Relaxed structures from a DFT study of W on Ti's site in TiO2 (I41/amd)

They can include metastable forms and reference structures, such as a clean host or a free molecule. Learned potentials proposed many of the starting structures, and made any amorphous part.

A periodic cell (O48Ti23W, charge +2), relaxed in r2SCAN:
72
Lattice="0 0 9.58 -7.5551 7.5551 0 -9.4438 -1.8888 4.79" pbc="T T T"
Ti -3.838 2.845 1.176
Ti -7.546 6.554 1.22
O -5.671 2.841 1.596
O -9.437 6.632 1.604
O -7.555 2.805 3.179
O -3.769 2.829 3.169
O -11.322 6.601 3.185
O -7.552 6.586 3.186
Ti -9.459 2.891 3.527
Ti -5.654 -0.952 3.596
Ti -5.683 2.829 3.609
Ti -9.443 6.621 3.578
O -9.441 0.945 4.03
O -5.642 0.941 3.997
O -1.862 0.945 4.002
O -13.215 4.72 3.998
O -9.439 4.711 4.017
O -5.662 4.711 4
O -9.446 -0.909 5.599
O -5.678 -0.941 5.583
O -13.217 2.833 5.583
O -9.446 2.802 5.606
O -5.688 2.825 5.58
O -9.45 6.617 5.586
W -9.444 0.949 5.984
Ti -5.606 0.935 5.967
Ti -1.88 0.956 5.989
Ti -13.222 4.723 5.987
Ti -5.676 4.714 5.988
Ti -9.455 4.785 6.009
O -11.3 0.949 6.38
O -7.589 0.941 6.37
O -3.775 0.948 6.387
O -15.113 4.738 6.392
O -11.333 4.718 6.392
O -7.565 4.714 6.396
O -9.438 0.939 7.942
O -5.673 0.942 7.958
O -1.884 0.956 7.973
O -13.219 4.713 7.976
O -9.443 4.734 7.977
O -5.671 4.719 7.977
Ti -11.395 0.949 8.442
Ti -7.497 0.929 8.45
Ti -3.766 0.945 8.397
Ti -15.102 4.707 8.381
Ti -11.338 4.732 8.382
Ti -7.556 4.705 8.37
O -7.558 -0.949 8.791
O -11.314 2.832 8.792
O -7.566 2.829 8.792
O -3.787 2.832 8.789
O -11.33 6.617 8.788
O -7.55 6.616 8.805
O -11.345 0.949 10.375
O -7.558 0.941 10.375
O -3.77 0.955 10.37
O -15.117 4.716 10.374
O -11.34 4.731 10.372
O -7.558 4.721 10.379
Ti -7.523 -0.979 10.78
Ti -7.561 2.826 10.778
Ti -11.367 2.864 10.773
Ti -11.325 6.619 10.776
O -9.44 -0.947 11.182
O -5.661 -0.936 11.183
O -13.231 2.838 11.183
O -9.451 2.853 11.181
O -7.55 -0.94 12.766
O -11.332 2.815 12.766
Ti -9.434 -1.009 13.112
Ti -13.233 2.839 13.174

A periodic cell (O48Ti23W), relaxed in r2SCAN:
72
Lattice="0 0 9.58 -7.5551 7.5551 0 -9.4438 -1.8888 4.79" pbc="T T T"
Ti -3.812 2.845 1.196
Ti -7.554 6.581 1.221
O -5.67 2.834 1.608
O -9.446 6.621 1.613
O -7.556 2.817 3.194
O -3.767 2.827 3.187
O -11.333 6.625 3.197
O -7.553 6.612 3.191
Ti -9.421 2.884 3.531
Ti -5.63 -0.962 3.609
Ti -5.642 2.82 3.61
Ti -9.419 6.609 3.588
O -9.442 0.934 4.045
O -5.67 0.935 4.008
O -1.885 0.938 4.009
O -13.221 4.709 4.002
O -9.455 4.709 4.005
O -5.673 4.713 4
O -5.659 -0.953 5.591
O -9.414 -0.94 5.606
O -13.202 2.823 5.591
O -9.422 2.809 5.609
O -5.656 2.83 5.588
O -9.429 6.606 5.593
W -9.457 0.94 5.988
Ti -5.657 0.932 5.976
Ti -1.915 0.927 5.996
Ti -13.232 4.72 5.996
Ti -9.472 4.747 6.009
Ti -5.69 4.71 5.989
O -11.311 0.92 6.373
O -7.563 0.922 6.388
O -3.77 0.928 6.398
O -15.104 4.709 6.399
O -11.326 4.703 6.399
O -7.544 4.704 6.401
O -9.445 0.942 7.946
O -5.661 0.937 7.983
O -1.879 0.954 7.984
O -13.212 4.716 7.99
O -9.433 4.706 7.979
O -5.66 4.708 7.987
Ti -7.481 0.921 8.447
Ti -3.754 0.933 8.4
Ti -15.087 4.695 8.379
Ti -11.323 4.722 8.387
Ti -7.538 4.696 8.375
Ti -11.36 0.941 8.461
O -7.56 -0.95 8.791
O -11.335 2.831 8.794
O -7.559 2.822 8.794
O -3.781 2.822 8.798
O -11.323 6.607 8.791
O -7.557 6.603 8.795
O -11.33 0.945 10.382
O -7.552 0.936 10.379
O -3.776 0.936 10.378
O -15.107 4.719 10.377
O -11.326 4.723 10.381
O -7.551 4.713 10.378
Ti -7.53 -0.977 10.781
Ti -7.545 2.839 10.784
Ti -11.373 2.862 10.787
Ti -11.328 6.623 10.789
O -9.437 -0.962 11.191
O -5.668 -0.953 11.193
O -13.222 2.835 11.19
O -9.447 2.848 11.189
O -7.553 -0.939 12.776
O -11.333 2.813 12.773
Ti -9.412 -1.022 13.112
Ti -13.213 2.826 13.185

A periodic cell (O48Ti23W, charge +1, atomic moments summing to 0.9 μB), relaxed in r2SCAN:
72
Lattice="0 0 9.58 -7.5551 7.5551 0 -9.4438 -1.8888 4.79" pbc="T T T"
Ti -3.807 2.846 1.182
Ti -7.545 6.584 1.211
O -5.669 2.836 1.598
O -9.446 6.617 1.606
O -7.558 2.811 3.182
O -3.773 2.832 3.181
O -11.334 6.61 3.188
O -7.557 6.605 3.184
Ti -9.45 2.879 3.525
Ti -5.652 -0.957 3.598
Ti -5.671 2.821 3.603
Ti -9.439 6.612 3.578
O -9.443 0.941 4.039
O -5.656 0.941 3.999
O -1.881 0.941 4
O -13.218 4.715 3.993
O -9.447 4.71 4.001
O -5.672 4.717 3.995
O -5.667 -0.951 5.58
O -9.439 -0.932 5.592
O -13.217 2.826 5.581
O -9.436 2.804 5.601
O -5.674 2.827 5.576
O -9.449 6.604 5.583
W -9.444 0.949 5.984
Ti -5.641 0.934 5.976
Ti -1.899 0.937 5.991
Ti -13.223 4.722 5.986
Ti -5.684 4.71 5.988
Ti -9.457 4.756 6
O -11.31 0.934 6.378
O -7.571 0.926 6.378
O -3.774 0.938 6.393
O -15.109 4.721 6.395
O -11.329 4.707 6.395
O -7.553 4.709 6.392
O -9.445 0.932 7.934
O -5.671 0.941 7.975
O -1.887 0.952 7.975
O -13.219 4.712 7.98
O -9.441 4.722 7.975
O -5.669 4.709 7.978
Ti -11.383 0.941 8.44
Ti -7.503 0.919 8.441
Ti -3.766 0.935 8.396
Ti -15.102 4.699 8.376
Ti -11.337 4.722 8.38
Ti -7.556 4.695 8.369
O -7.554 -0.949 8.788
O -11.319 2.829 8.789
O -7.562 2.827 8.787
O -3.78 2.827 8.79
O -11.325 6.608 8.784
O -7.549 6.611 8.789
O -11.342 0.939 10.371
O -7.561 0.937 10.368
O -3.779 0.938 10.369
O -15.111 4.714 10.371
O -11.341 4.72 10.372
O -7.561 4.716 10.369
Ti -7.526 -0.978 10.78
Ti -7.542 2.838 10.776
Ti -11.365 2.859 10.775
Ti -11.324 6.62 10.778
O -9.441 -0.959 11.182
O -5.666 -0.946 11.183
O -13.224 2.83 11.181
O -9.447 2.848 11.184
O -7.555 -0.938 12.765
O -11.336 2.813 12.764
Ti -9.433 -1.013 13.112
Ti -13.231 2.83 13.175

A periodic cell (O96Ti47W, charge +2), relaxed in r2SCAN:
144
Lattice="0 -7.5551 9.58 0 7.5551 9.58 -11.3326 -7.5551 0" pbc="T T T"
O -3.771 -2.832 0.793
Ti -7.49 -4.723 1.18
O -5.661 -4.722 1.596
O -1.883 -0.93 1.601
O -11.331 -8.515 3.184
O -7.563 -4.723 3.172
O -3.778 -4.724 3.181
O -3.775 -0.943 3.183
Ti -9.437 -8.502 3.592
Ti -5.646 -4.724 3.605
Ti -1.894 -0.95 3.59
Ti -9.386 -4.723 3.669
O -9.46 -6.609 4.003
O -5.668 -6.611 3.997
O -5.667 -2.836 3.997
O -1.894 -2.837 3.995
O -1.869 0.942 4.003
O -9.438 -8.501 5.581
O -9.43 -4.723 5.594
O -5.671 -4.723 5.576
O -1.888 -4.726 5.577
O -5.667 -0.945 5.576
O -1.897 -0.949 5.58
O -1.904 2.832 5.596
Ti -9.419 -10.39 5.979
Ti -9.438 -6.632 6.001
Ti -5.673 -6.616 5.986
Ti -9.437 -2.81 5.995
Ti -5.673 -2.83 5.985
Ti -1.915 -2.842 5.974
Ti -5.66 0.939 5.985
Ti -1.895 0.921 5.997
O -7.556 -6.615 6.398
O -3.782 -6.611 6.393
O -11.331 -2.835 6.399
O -7.556 -2.831 6.397
O -3.782 -2.835 6.393
O -0.002 -2.819 6.379
O -3.777 0.941 6.398
O -0.001 0.945 6.399
O -9.444 -10.409 7.969
O -9.447 -6.621 7.979
O -5.668 -6.613 7.977
O -1.888 -6.593 7.969
O -1.888 -2.853 7.97
O -9.447 -2.826 7.978
O -5.669 -2.833 7.977
O -5.663 0.942 7.977
O -1.885 0.934 7.978
O -1.885 4.729 7.979
Ti -0.004 -2.779 8.301
Ti -7.548 -10.388 8.38
Ti -7.55 -6.616 8.388
Ti -3.785 -6.612 8.38
Ti -7.552 -2.834 8.388
Ti -3.788 -2.829 8.38
Ti -7.546 0.939 8.38
Ti -3.782 0.944 8.388
Ti 0 0.956 8.368
Ti 0 4.709 8.368
O -7.556 -8.506 8.789
O -3.775 -8.494 8.789
O -7.561 -4.724 8.789
O -3.791 -4.721 8.79
O -0.001 -4.722 8.821
O 0 -0.955 8.801
O -11.331 -0.936 8.801
O -7.556 -0.943 8.79
O -3.776 -0.948 8.79
O -3.77 2.834 8.789
O 0.001 2.832 8.793
O -7.569 -10.395 10.373
O -7.563 -6.614 10.373
O -3.766 -6.606 10.373
O 0 -6.572 10.386
O -0.002 -2.874 10.388
O -7.563 -2.836 10.373
O -3.766 -2.839 10.373
O -7.567 0.948 10.372
O -3.771 0.945 10.373
O -0.001 0.945 10.376
O 0 4.72 10.376
W -11.33 -12.277 10.779
Ti -7.552 -8.503 10.776
Ti -3.78 -8.498 10.776
Ti -7.574 -4.726 10.768
Ti -3.842 -4.723 10.76
Ti -11.331 -0.999 10.795
Ti -7.551 -0.948 10.775
Ti -3.781 -0.943 10.776
Ti -0.001 -0.89 10.795
Ti -3.758 2.836 10.768
Ti 0 2.833 10.788
O -9.483 -12.279 11.166
O -9.449 -8.514 11.181
O -5.666 -8.501 11.179
O -9.449 -4.722 11.183
O -5.671 -4.723 11.177
O -1.849 -4.725 11.17
O -1.884 -0.96 11.182
O -9.449 -0.93 11.181
O -5.666 -0.945 11.178
O -1.884 2.832 11.183
O 0 -4.723 12.734
O -7.557 -8.503 12.763
O -7.554 -4.723 12.761
O -3.77 -4.723 12.753
O -7.556 -0.944 12.762
O -3.775 -0.948 12.763
O -0.001 -0.931 12.764
O 0 2.832 12.763
Ti -9.438 -8.495 13.17
Ti -5.666 -8.5 13.169
Ti -9.443 -4.721 13.173
Ti -5.687 -4.722 13.185
Ti -1.949 -4.723 13.25
Ti -5.666 -0.946 13.169
Ti -1.894 -0.944 13.173
Ti -1.889 2.83 13.173
O -9.46 -10.388 13.583
O -9.437 -6.609 13.575
O -5.664 -6.61 13.577
O -9.437 -2.834 13.575
O -5.663 -2.836 13.577
O -1.87 -2.837 13.584
O -1.894 0.943 13.575
O -9.438 -8.496 15.161
O -9.447 -4.719 15.157
O -5.663 -4.722 15.156
O -5.666 -0.945 15.155
O -1.895 -0.946 15.161
Ti -9.419 -6.603 15.555
Ti -5.659 -2.83 15.566
Ti -1.894 -2.815 15.581
Ti -1.912 0.943 15.557
O -7.551 -6.61 15.973
O -7.55 -2.834 15.972
O -3.776 -2.831 15.978
O 0.001 0.93 15.959
O -9.444 -6.591 17.55
O -5.664 -2.832 17.556
Ti -11.331 -6.666 17.884
Ti -3.782 -2.829 17.968
O -7.539 -4.724 18.369

A periodic cell (O48Ti23W, charge +2), relaxed in HSE06:
72
Lattice="0 0 9.58 -7.5551 7.5551 0 -9.4438 -1.8888 4.79" pbc="T T T"
Ti -3.843 2.843 1.174
Ti -7.544 6.545 1.221
O -5.668 2.842 1.607
O -9.437 6.628 1.617
O -7.552 2.812 3.168
O -3.763 2.828 3.158
O -11.324 6.599 3.173
O -7.553 6.582 3.174
Ti -9.46 2.893 3.527
Ti -5.656 -0.952 3.595
Ti -5.684 2.832 3.61
Ti -9.446 6.624 3.576
O -9.439 0.945 4.043
O -5.638 0.943 4.01
O -1.868 0.943 4.015
O -13.214 4.721 4.011
O -9.439 4.706 4.027
O -5.657 4.714 4.012
O -9.448 -0.9 5.594
O -5.676 -0.941 5.571
O -13.223 2.831 5.571
O -9.448 2.79 5.598
O -5.683 2.825 5.568
O -9.452 6.613 5.577
W -9.443 0.947 5.986
Ti -5.598 0.933 5.966
Ti -1.881 0.952 5.989
Ti -13.22 4.721 5.987
Ti -5.673 4.714 5.988
Ti -9.454 4.79 6.01
O -11.289 0.949 6.382
O -7.599 0.944 6.378
O -3.776 0.947 6.397
O -15.113 4.734 6.404
O -11.33 4.722 6.404
O -7.563 4.718 6.408
O -9.441 0.938 7.932
O -5.68 0.939 7.948
O -1.889 0.949 7.96
O -13.22 4.714 7.963
O -9.444 4.737 7.965
O -5.671 4.721 7.965
Ti -7.497 0.931 8.449
Ti -3.766 0.945 8.398
Ti -11.396 0.952 8.443
Ti -15.102 4.709 8.38
Ti -11.341 4.733 8.381
Ti -7.556 4.706 8.368
O -7.552 -0.947 8.803
O -11.321 2.832 8.805
O -7.561 2.834 8.805
O -3.792 2.833 8.8
O -11.332 6.616 8.8
O -7.549 6.624 8.815
O -11.352 0.945 10.359
O -7.552 0.944 10.358
O -3.775 0.952 10.357
O -15.116 4.717 10.362
O -11.341 4.728 10.361
O -7.558 4.722 10.368
Ti -7.52 -0.982 10.779
Ti -7.558 2.827 10.778
Ti -11.366 2.866 10.774
Ti -11.325 6.617 10.777
O -9.443 -0.951 11.197
O -5.662 -0.938 11.194
O -13.227 2.84 11.194
O -9.446 2.856 11.197
O -7.553 -0.947 12.752
O -11.332 2.822 12.752
Ti -9.435 -1.007 13.111
Ti -13.234 2.842 13.174

A periodic cell (O48Ti23W, charge +1, net moment 1 μB), relaxed in HSE06:
72
Lattice="0 0 9.58 -7.5551 7.5551 0 -9.4438 -1.8888 4.79" pbc="T T T"
Ti -3.807 2.844 1.184
Ti -7.549 6.588 1.209
O -5.673 2.844 1.618
O -9.449 6.619 1.616
O -7.556 2.817 3.173
O -3.779 2.831 3.181
O -11.329 6.614 3.175
O -7.553 6.602 3.17
Ti -9.451 2.9 3.543
Ti -5.652 -0.952 3.597
Ti -5.683 2.83 3.607
Ti -9.44 6.629 3.58
O -9.439 0.942 4.046
O -5.657 0.943 4.015
O -1.875 0.946 4.01
O -13.214 4.718 4.005
O -9.444 4.723 4.004
O -5.669 4.719 4.009
O -9.44 -0.949 5.575
O -5.666 -0.946 5.568
O -13.227 2.836 5.568
O -9.444 2.843 5.579
O -5.673 2.838 5.57
O -9.454 6.617 5.566
Ti -5.645 0.937 5.977
Ti -1.897 0.942 5.989
W -9.449 0.952 5.985
Ti -13.223 4.724 5.987
Ti -5.675 4.717 5.987
Ti -9.455 4.753 6
O -11.342 0.945 6.401
O -7.55 0.94 6.399
O -3.775 0.949 6.409
O -15.108 4.723 6.409
O -11.336 4.727 6.409
O -7.554 4.729 6.408
O -9.441 0.938 7.928
O -5.659 0.938 7.971
O -1.88 0.946 7.965
O -13.217 4.715 7.969
O -9.439 4.718 7.96
O -5.664 4.706 7.967
Ti -7.483 0.927 8.431
Ti -3.756 0.939 8.394
Ti -11.4 0.951 8.432
Ti -15.102 4.708 8.379
Ti -11.335 4.729 8.382
Ti -7.552 4.698 8.373
O -7.551 -0.948 8.8
O -11.321 2.829 8.801
O -7.555 2.826 8.8
O -3.773 2.829 8.806
O -11.318 6.609 8.797
O -7.546 6.605 8.793
O -11.351 0.949 10.358
O -7.553 0.945 10.356
O -3.787 0.944 10.359
O -15.112 4.724 10.361
O -11.343 4.726 10.36
O -7.559 4.721 10.359
Ti -7.532 -0.969 10.779
Ti -7.548 2.84 10.776
Ti -11.359 2.859 10.777
Ti -11.328 6.62 10.777
O -9.444 -0.951 11.199
O -5.669 -0.943 11.197
O -13.225 2.844 11.196
O -9.449 2.856 11.199
O -7.551 -0.946 12.754
O -11.329 2.819 12.755
Ti -9.429 -1.019 13.125
Ti -13.229 2.836 13.174

A periodic cell (O48Ti23W), relaxed in HSE06 with forces of up to 0.22 eV/Å left:
72
Lattice="0 0 9.58 -7.5551 7.5551 0 -9.4438 -1.8888 4.79" pbc="T T T"
Ti -3.801 2.844 1.201
Ti -7.551 6.591 1.217
O -5.672 2.836 1.62
O -9.453 6.614 1.625
O -7.557 2.827 3.183
O -3.777 2.826 3.191
O -11.34 6.615 3.187
O -7.554 6.612 3.182
Ti -9.424 2.886 3.539
Ti -5.635 -0.961 3.609
Ti -5.649 2.821 3.611
Ti -9.422 6.609 3.587
O -5.666 0.938 4.018
O -1.89 0.938 4.018
O -13.214 4.709 4.009
O -9.445 4.712 4.004
O -5.667 4.721 4.011
O -9.431 0.937 4.057
O -9.429 -0.952 5.592
O -5.663 -0.955 5.576
O -13.216 2.823 5.578
O -9.433 2.823 5.592
O -5.665 2.837 5.575
O -9.445 6.607 5.58
W -9.456 0.944 5.992
Ti -5.662 0.931 5.981
Ti -1.916 0.921 5.996
Ti -13.228 4.72 5.996
Ti -9.469 4.737 6.003
Ti -5.686 4.71 5.99
O -11.326 0.933 6.396
O -7.548 0.927 6.402
O -3.767 0.934 6.412
O -15.101 4.715 6.414
O -11.326 4.71 6.413
O -7.535 4.714 6.412
O -9.443 0.929 7.934
O -5.658 0.935 7.984
O -1.882 0.941 7.973
O -13.212 4.714 7.982
O -9.433 4.705 7.969
O -5.659 4.704 7.976
Ti -11.368 0.938 8.449
Ti -7.477 0.921 8.437
Ti -3.75 0.931 8.403
Ti -15.089 4.697 8.377
Ti -11.324 4.717 8.385
Ti -7.538 4.695 8.373
O -7.543 -0.946 8.803
O -11.333 2.831 8.806
O -7.547 2.825 8.803
O -3.77 2.82 8.809
O -11.318 6.604 8.803
O -7.545 6.603 8.793
O -11.34 0.942 10.363
O -7.551 0.939 10.361
O -3.78 0.927 10.367
O -15.107 4.723 10.365
O -11.334 4.716 10.369
O -7.553 4.711 10.365
Ti -7.53 -0.975 10.781
Ti -7.54 2.844 10.784
Ti -11.369 2.858 10.788
Ti -11.326 6.62 10.789
O -9.437 -0.96 11.207
O -5.672 -0.951 11.202
O -13.215 2.834 11.2
O -9.444 2.845 11.206
O -7.556 -0.953 12.764
O -11.334 2.82 12.762
Ti -9.413 -1.024 13.122
Ti -13.212 2.827 13.187

A periodic cell (O48Ti23W, charge +2), relaxed in DD-RSH-CAM:
72
Lattice="0 0 9.58 -7.5551 7.5551 0 -9.4438 -1.8888 4.79" pbc="T T T"
Ti -3.845 2.842 1.172
Ti -7.545 6.544 1.222
O -5.667 2.841 1.617
O -9.437 6.623 1.627
O -3.76 2.829 3.147
O -7.551 2.819 3.159
O -11.325 6.599 3.164
O -7.554 6.584 3.165
Ti -9.459 2.893 3.526
Ti -5.657 -0.953 3.594
Ti -5.681 2.833 3.609
Ti -9.447 6.622 3.577
O -9.44 0.946 4.048
O -5.64 0.943 4.019
O -1.875 0.942 4.024
O -13.216 4.721 4.022
O -9.441 4.704 4.039
O -5.657 4.715 4.022
O -9.446 -0.894 5.582
O -5.673 -0.94 5.561
O -13.223 2.829 5.561
O -9.447 2.783 5.587
O -5.679 2.825 5.558
O -9.452 6.612 5.566
W -9.443 0.947 5.986
Ti -5.597 0.934 5.964
Ti -1.883 0.95 5.989
Ti -13.22 4.721 5.988
Ti -5.671 4.716 5.988
Ti -9.453 4.792 6.012
O -11.282 0.948 6.394
O -7.606 0.944 6.389
O -3.777 0.945 6.408
O -15.114 4.73 6.414
O -11.328 4.723 6.414
O -7.563 4.719 6.418
O -9.441 0.939 7.927
O -5.683 0.939 7.937
O -1.89 0.945 7.95
O -13.22 4.716 7.952
O -9.443 4.738 7.956
O -5.671 4.723 7.954
Ti -7.497 0.932 8.45
Ti -3.767 0.943 8.397
Ti -11.395 0.951 8.444
Ti -15.102 4.71 8.381
Ti -11.341 4.732 8.381
Ti -7.554 4.708 8.368
O -7.548 -0.945 8.814
O -11.328 2.831 8.815
O -7.557 2.835 8.815
O -3.793 2.832 8.809
O -11.334 6.616 8.811
O -7.55 6.627 8.827
O -11.353 0.944 10.35
O -7.547 0.945 10.349
O -3.776 0.952 10.347
O -15.112 4.718 10.351
O -11.34 4.727 10.35
O -7.555 4.722 10.358
Ti -7.521 -0.98 10.779
Ti -7.556 2.829 10.778
Ti -11.365 2.865 10.775
Ti -11.327 6.616 10.777
O -9.444 -0.956 11.206
O -5.663 -0.942 11.204
O -13.226 2.84 11.205
O -9.445 2.856 11.207
O -7.555 -0.951 12.742
O -11.331 2.829 12.742
Ti -9.436 -1.007 13.11
Ti -13.233 2.842 13.174

A periodic cell (O48Ti23W), relaxed in DD-RSH-CAM:
72
Lattice="0 0 9.58 -7.5551 7.5551 0 -9.4438 -1.8888 4.79" pbc="T T T"
Ti -3.785 2.842 1.206
Ti -7.549 6.605 1.206
O -5.671 2.831 1.637
O -9.452 6.611 1.635
O -7.561 2.83 3.175
O -3.797 2.827 3.195
O -11.341 6.616 3.175
O -7.553 6.624 3.167
Ti -5.643 -0.958 3.607
Ti -5.668 2.823 3.614
Ti -9.432 2.897 3.559
Ti -9.426 6.621 3.584
O -5.677 0.939 4.033
O -1.89 0.945 4.021
O -13.213 4.712 4.023
O -9.442 4.736 4.002
O -5.671 4.726 4.022
O -9.429 0.939 4.073
O -9.434 -0.991 5.559
O -5.663 -0.959 5.564
O -13.222 2.83 5.565
O -5.669 2.839 5.564
O -9.443 2.865 5.558
O -9.449 6.61 5.56
W -9.454 0.945 5.993
Ti -5.67 0.932 5.991
Ti -1.91 0.923 5.995
Ti -13.225 4.719 5.995
Ti -9.462 4.723 5.996
Ti -5.681 4.71 5.992
O -11.368 0.937 6.432
O -7.513 0.931 6.431
O -3.765 0.942 6.43
O -15.097 4.715 6.427
O -11.334 4.716 6.426
O -7.537 4.719 6.422
O -9.446 0.929 7.918
O -5.641 0.933 7.985
O -1.875 0.932 7.965
O -13.215 4.712 7.969
O -9.436 4.693 7.954
O -5.655 4.695 7.964
Ti -11.383 0.941 8.429
Ti -7.47 0.919 8.422
Ti -3.742 0.93 8.406
Ti -15.094 4.702 8.381
Ti -11.325 4.715 8.386
Ti -7.541 4.685 8.373
O -7.54 -0.949 8.813
O -11.328 2.828 8.814
O -7.543 2.816 8.81
O -3.75 2.822 8.825
O -11.31 6.598 8.815
O -7.541 6.584 8.792
O -7.555 4.708 10.347
O -11.337 0.94 10.35
O -7.553 0.937 10.351
O -3.779 0.925 10.359
O -15.107 4.721 10.356
O -11.336 4.714 10.358
Ti -7.533 -0.97 10.783
Ti -7.538 2.843 10.782
Ti -11.358 2.852 10.787
Ti -11.325 6.617 10.788
O -9.438 -0.955 11.216
O -5.668 -0.949 11.213
O -13.214 2.83 11.211
O -9.441 2.838 11.217
O -7.552 -0.958 12.754
O -11.331 2.824 12.753
Ti -9.416 -1.032 13.14
Ti -13.213 2.825 13.186

A periodic cell (O48Ti23W, charge +1, net moment 1 μB), relaxed in DD-RSH-CAM:
72
Lattice="0 0 9.58 -7.5551 7.5551 0 -9.4438 -1.8888 4.79" pbc="T T T"
Ti -3.806 2.841 1.187
Ti -7.547 6.584 1.207
O -5.67 2.839 1.627
O -9.446 6.614 1.625
O -7.558 2.824 3.164
O -3.786 2.831 3.176
O -11.332 6.616 3.165
O -7.556 6.609 3.158
Ti -9.454 2.906 3.545
Ti -5.656 -0.951 3.595
Ti -5.686 2.833 3.607
Ti -9.444 6.632 3.579
O -5.664 0.945 4.027
O -1.881 0.949 4.021
O -13.216 4.721 4.019
O -9.443 4.729 4.009
O -5.671 4.722 4.021
O -9.439 0.947 4.064
O -9.44 -0.967 5.554
O -5.663 -0.948 5.558
O -13.229 2.834 5.559
O -5.669 2.835 5.56
O -9.446 2.855 5.555
O -9.45 6.615 5.557
W -9.446 0.949 5.988
Ti -5.641 0.936 5.979
Ti -1.894 0.94 5.991
Ti -13.22 4.721 5.988
Ti -5.67 4.718 5.988
Ti -9.451 4.753 5.997
O -11.354 0.946 6.422
O -7.532 0.942 6.42
O -3.773 0.947 6.419
O -15.106 4.72 6.418
O -11.333 4.73 6.417
O -7.552 4.729 6.415
O -9.444 0.939 7.913
O -9.442 4.715 7.948
O -5.658 0.938 7.965
O -1.883 0.942 7.956
O -13.22 4.717 7.957
O -5.665 4.708 7.955
Ti -7.484 0.929 8.425
Ti -3.757 0.94 8.395
Ti -11.405 0.954 8.426
Ti -15.104 4.711 8.379
Ti -11.338 4.73 8.38
Ti -7.553 4.699 8.369
O -7.549 -0.946 8.811
O -11.328 2.832 8.812
O -7.551 2.828 8.81
O -3.77 2.831 8.818
O -11.319 6.61 8.81
O -7.548 6.603 8.799
O -11.349 0.944 10.349
O -7.55 0.944 10.346
O -15.11 4.723 10.35
O -11.341 4.722 10.349
O -7.557 4.718 10.346
O -3.785 0.941 10.35
Ti -7.532 -0.968 10.779
Ti -7.547 2.838 10.777
Ti -11.354 2.855 10.777
Ti -11.328 6.615 10.779
O -9.443 -0.952 11.209
O -5.667 -0.945 11.206
O -13.221 2.842 11.206
O -9.444 2.852 11.207
O -7.553 -0.949 12.745
O -11.332 2.827 12.744
Ti -9.431 -1.018 13.132
Ti -13.23 2.838 13.175
